Relaxed structures: UNi4Al

In UNi4Al, every Ni atom was replaced by Fe, Co, Pd or Au. Each began in the structure of UNi4Al, and the atoms and the lattice relaxed within its symmetry.

UNi4Al (F-43m), relaxed in PBEsol (VASP):
{"group": "F-43m", "cell": {"a": 6.788}, "sites": [["Al", "4c", 0.25, 0.25, 0.25], ["Ni", "16e", 0.1237, 0.1237, 0.8763], ["U", "4b", 0, 0, 0.5]]}

UNi4Al (F-43m), relaxed in rVV10 (our DFT code):
{"group": "F-43m", "cell": {"a": 6.93}, "sites": [["Al", "4c", 0.25, 0.25, 0.25], ["Ni", "16e", 0.1236, 0.1236, 0.8764], ["U", "4b", 0, 0, 0.5]]}

UNi4Al (F-43m), relaxed in rMS-RPBEl (VASP):
{"group": "F-43m", "cell": {"a": 6.803}, "sites": [["Al", "4c", 0.25, 0.25, 0.25], ["Ni", "16e", 0.1238, 0.1238, 0.8762], ["U", "4b", 0, 0, 0.5]]}

UNi4Al (F-43m), relaxed in HISS (our DFT code):
{"group": "F-43m", "cell": {"a": 6.766}, "sites": [["Al", "4d", 0.25, 0.25, 0.75], ["Ni", "16e", 0.1238, 0.1238, 0.1238], ["U", "4b", 0, 0, 0.5]]}

UFe4Al (F-43m), spin-polarized, relaxed in rVV10 (our DFT code) (doubtful):
{"group": "F-43m", "cell": {"a": 6.953}, "sites": [["Al", "4c", 0.25, 0.25, 0.25], ["Fe", "16e", 0.1234, 0.1234, 0.8766], ["U", "4b", 0, 0, 0.5]]}

UFe4Al (F-43m), spin-polarized, relaxed in r2SCAN (VASP) (doubtful):
{"group": "F-43m", "cell": {"a": 7.052}, "sites": [["Al", "4c", 0.25, 0.25, 0.25], ["Fe", "16e", 0.1252, 0.1252, 0.8748], ["U", "4b", 0, 0, 0.5]]}

UFe4Al (F-43m), spin-polarized, relaxed in rMS-RPBEl (VASP) (doubtful):
{"group": "F-43m", "cell": {"a": 6.89}, "sites": [["Al", "4d", 0.25, 0.25, 0.75], ["Fe", "16e", 0.1244, 0.1244, 0.1244], ["U", "4b", 0, 0, 0.5]]}

UCo4Al (F-43m), unstable to distortion according to a learned potential, relaxed in rVV10 (our DFT code):
{"group": "F-43m", "cell": {"a": 6.856}, "sites": [["Al", "4c", 0.25, 0.25, 0.25], ["Co", "16e", 0.1229, 0.1229, 0.8771], ["U", "4b", 0, 0, 0.5]]}

UCo4Al (F-43m), unstable to distortion according to a learned potential, relaxed in r2SCAN (VASP):
{"group": "F-43m", "cell": {"a": 6.741}, "sites": [["Al", "4d", 0.25, 0.25, 0.75], ["Co", "16e", 0.1229, 0.1229, 0.1229], ["U", "4b", 0, 0, 0.5]]}

UCo4Al (F-43m), unstable to distortion according to a learned potential, relaxed in rMS-RPBEl (VASP):
{"group": "F-43m", "cell": {"a": 6.733}, "sites": [["Al", "4d", 0.25, 0.25, 0.75], ["Co", "16e", 0.1232, 0.1232, 0.1232], ["U", "4b", 0, 0, 0.5]]}

UCo4Al (F-43m), unstable to distortion according to a learned potential, relaxed in HSE06 (our DFT code):
{"group": "F-43m", "cell": {"a": 6.71}, "sites": [["Al", "4c", 0.25, 0.25, 0.25], ["Co", "16e", 0.123, 0.123, 0.877], ["U", "4b", 0, 0, 0.5]]}

UCo4Al (F-43m), unstable to distortion according to a learned potential, relaxed in HISS (our DFT code):
{"group": "F-43m", "cell": {"a": 6.685}, "sites": [["Al", "4d", 0.25, 0.25, 0.75], ["Co", "16e", 0.1229, 0.1229, 0.1229], ["U", "4b", 0, 0, 0.5]]}

UPd4Al (F-43m), unstable to distortion according to a learned potential, relaxed in rVV10 (our DFT code):
{"group": "F-43m", "cell": {"a": 7.55}, "sites": [["Al", "4c", 0.25, 0.25, 0.25], ["Pd", "16e", 0.1244, 0.1244, 0.8756], ["U", "4b", 0, 0, 0.5]]}

UPd4Al (F-43m), unstable to distortion according to a learned potential, relaxed in r2SCAN (VASP):
{"group": "F-43m", "cell": {"a": 7.441}, "sites": [["Al", "4c", 0.25, 0.25, 0.25], ["Pd", "16e", 0.1244, 0.1244, 0.8756], ["U", "4b", 0, 0, 0.5]]}

UPd4Al (F-43m), unstable to distortion according to a learned potential, relaxed in rMS-RPBEl (VASP):
{"group": "F-43m", "cell": {"a": 7.402}, "sites": [["Al", "4d", 0.25, 0.25, 0.75], ["Pd", "16e", 0.1245, 0.1245, 0.1245], ["U", "4b", 0, 0, 0.5]]}

UPd4Al (F-43m), unstable to distortion according to a learned potential, relaxed in HSE06 (our DFT code):
{"group": "F-43m", "cell": {"a": 7.464}, "sites": [["Al", "4c", 0.25, 0.25, 0.25], ["Pd", "16e", 0.1243, 0.1243, 0.8757], ["U", "4b", 0, 0, 0.5]]}

UPd4Al (F-43m), unstable to distortion according to a learned potential, relaxed in HISS (our DFT code):
{"group": "F-43m", "cell": {"a": 7.474}, "sites": [["Al", "4c", 0.25, 0.25, 0.25], ["Pd", "16e", 0.1243, 0.1243, 0.8757], ["U", "4b", 0, 0, 0.5]]}

UAu4Al (F-43m), spin-polarized, unstable to distortion according to a learned potential, relaxed in rVV10 (our DFT code):
{"group": "F-43m", "cell": {"a": 7.953}, "sites": [["Al", "4d", 0.25, 0.25, 0.75], ["Au", "16e", 0.1247, 0.1247, 0.1247], ["U", "4b", 0, 0, 0.5]]}

UAu4Al (F-43m), spin-polarized, unstable to distortion according to a learned potential, relaxed in r2SCAN (VASP):
{"group": "F-43m", "cell": {"a": 7.834}, "sites": [["Al", "4c", 0.25, 0.25, 0.25], ["Au", "16e", 0.1246, 0.1246, 0.8754], ["U", "4b", 0, 0, 0.5]]}

UAu4Al (F-43m), spin-polarized, unstable to distortion according to a learned potential, relaxed in rMS-RPBEl (VASP):
{"group": "F-43m", "cell": {"a": 7.757}, "sites": [["Al", "4d", 0.25, 0.25, 0.75], ["Au", "16e", 0.1247, 0.1247, 0.1247], ["U", "4b", 0, 0, 0.5]]}

UAu4Al (F-43m), spin-polarized, unstable to distortion according to a learned potential, relaxed in HSE06 (our DFT code):
{"group": "F-43m", "cell": {"a": 7.834}, "sites": [["Al", "4d", 0.25, 0.25, 0.75], ["Au", "16e", 0.1246, 0.1246, 0.1246], ["U", "4b", 0, 0, 0.5]]}

UAu4Al (F-43m), spin-polarized, unstable to distortion according to a learned potential, relaxed in HISS (our DFT code):
{"group": "F-43m", "cell": {"a": 7.832}, "sites": [["Al", "4d", 0.25, 0.25, 0.75], ["Au", "16e", 0.1246, 0.1246, 0.1246], ["U", "4b", 0, 0, 0.5]]}
